Relaxed structures: GeSi2N4

In GeSi2N4, a fraction x of the Ge atoms was replaced by Hf. Every composition used one cell of 14 atoms with 2 of these sites, and the atoms and the lattice relaxed.

HfGeSi4N8 (Pm), relaxed in LDA (Quantum ESPRESSO):
{"group": "Pm", "cell": {"a": 7.845, "b": 2.994, "c": 7.877, "beta": 119.17}, "sites": [["Ge", "1a", 0.777, 0, 0.6033], ["Hf", "1a", 0.403, 0, 0.1709], ["N", "1a", 0.0395, 0, 0.6867], ["N", "1a", 0.289, 0, 0.3518], ["N", "1a", 0.6622, 0, 0.9743], ["N", "1a", 0.692, 0, 0.3427], ["N", "1b", 0.3065, 0.5, 0.9934], ["N", "1b", 0.3382, 0.5, 0.6694], ["N", "1b", 0.7048, 0.5, 0.6879], ["N", "1b", 0.9695, 0.5, 0.2918], ["Si", "1a", 0.8328, 0, 0.2308], ["Si", "1b", 0.1703, 0.5, 0.7497], ["Si", "1b", 0.2258, 0.5, 0.4164], ["Si", "1b", 0.5895, 0.5, 0.8308]]}

HfSi2N4 (Pm), unstable to distortion according to a learned potential, relaxed in LDA (Quantum ESPRESSO):
{"group": "Pm", "cell": {"a": 7.732, "b": 3.039, "c": 7.832, "beta": 114.42}, "sites": [["Hf", "1a", 0.7819, 0, 0.1509], ["Hf", "1a", 0.843, 0, 0.5796], ["N", "1a", 0.0526, 0, 0.3811], ["N", "1a", 0.302, 0, 0.9827], ["N", "1a", 0.6327, 0, 0.6696], ["N", "1a", 0.6372, 0, 0.3066], ["N", "1b", 0.0051, 0.5, 0.7112], ["N", "1b", 0.3197, 0.5, 0.3012], ["N", "1b", 0.3322, 0.5, 0.6782], ["N", "1b", 0.6922, 0.5, 0.9797], ["Si", "1a", 0.3952, 0, 0.2303], ["Si", "1b", 0.1889, 0.5, 0.4391], ["Si", "1b", 0.244, 0.5, 0.8497], ["Si", "1b", 0.5732, 0.5, 0.7402]]}
